Relaxed structures: MgZn3O4

The amount of Cu in MgZn3O4 was varied, by putting it in place of one Zn atom in cells of 32 and 16 atoms. In each cell the atoms and the lattice relaxed.

Cu substituting for Zn in MgZn3O4 (P-43m), 8.33% Cu, spin-polarized, relaxed in PBE (Quantum ESPRESSO):
{"group": "I-42m", "cell": {"a": 9.291, "c": 9.079}, "sites": [["Cu", "2a", 0, 0, 0], ["Mg", "8i", 0.2464, 0.2464, 0.4984], ["O", "8i", 0.1244, 0.1244, 0.627], ["O", "8i", 0.129, 0.129, 0.1186], ["O", "16j", 0.124, 0.3725, 0.3751], ["Zn", "2b", 0, 0, 0.5], ["Zn", "4c", 0, 0.5, 0], ["Zn", "16j", 0.0001, 0.2491, 0.7544]]}

Cu substituting for Zn in MgZn3O4 (P-43m), 16.7% Cu, spin-polarized, relaxed in PBE (Quantum ESPRESSO):
{"group": "I-4m2", "cell": {"a": 6.547, "c": 9.134}, "sites": [["Cu", "2c", 0, 0.5, 0.25], ["Mg", "4e", 0, 0, 0.2539], ["O", "8i", 0, 0.2454, 0.1274], ["O", "8i", 0, 0.2498, 0.6242], ["Zn", "2d", 0, 0.5, 0.75], ["Zn", "8g", 0.2483, 0.2483, 0]]}
